Computed properties of Rb2GeClBr5 (I4mm)

Rb2GeClBr5 was derived from Cs2GeClBr5 (I4mm) by replacing Cs by Rb.

HSE06: hybrid DFT (VASP), gave the structure
r2SCAN: meta-GGA DFT (VASP), relaxed for itself
PET-OMat-S: machine-learned potential, relaxed for itself
CAM-B3LYP: hybrid DFT (VASP), at the HSE06 geometry

Computing times, on virtual CPUs of a shared AMD EPYC server
Method | k-points | One run
HSE06 (VASP) | 2×2×2 | not given
r2SCAN (VASP) | 5×5×5 | not given
TASK (GPAW) | 5×5×5 | 9.6 min on 2 CPUs
CAM-B3LYP (VASP) | 2×2×2 | not given
PET-OMat-S | n/a | under 1 s on 1 CPU
One run is the wall time to compute the 9-atom cell from scratch, at fixed geometry with those k-points, plus any analysis of its bands, orbitals and charges, which differs between methods. Semilocal runs correct the energies, forces and stresses of HSE06 (VASP) and CAM-B3LYP (VASP) for a coarse k-mesh, and a single run's time leaves them out.

The formation energy's elemental references include the Br2 molecule. CAM-B3LYP is a long-range-corrected hybrid that was made for molecules, and leaves out a solid's screening. CAM-B3LYP typically makes a semiconductor's gap 2.5 eV too wide. The HSE06 k-mesh is coarse, which can put its gap about 0.05 eV off.

The crystal is tetragonal (I4mm). Its primitive cell in extended XYZ format, in Å:
9
Lattice="-3.7629 3.7629 5.2869 3.7629 -3.7629 5.2869 3.7629 3.7629 -5.2869" pbc="T T T"
Cl 0 0 0.328
Ge 0 0 2.626
Br 0 0 5.115
Br 1.756 1.756 2.636
Br -1.756 1.756 2.636
Br 2.007 2.007 -2.651
Br 1.756 -1.756 2.636
Rb 0 3.763 0.004
Rb 3.763 0 0.004

Ge has 5 Br at 2.48 to 2.49 and 1 Cl at 2.30 Å.

Property | HSE06 | r2SCAN | PET-OMat-S | CAM-B3LYP
Band gap (eV) | 2.13 | 1.15 | n/a | 4.83
Formation energy (eV/atom) | −1.277 | −1.416 | −1.289 | n/a
Volume per atom (Å³) | 33.27 | 31.90 | 34.47 | n/a
Harmonic-mean electron mass (m_e) | 0.442 | 0.391 | n/a | n/a

In HSE06 the gap is direct; the valence edge is mainly Br p; the conduction edge is mainly Ge s and Br p.

At 0 K, PET-OMat-S finds a vibration that is very soft or unstable.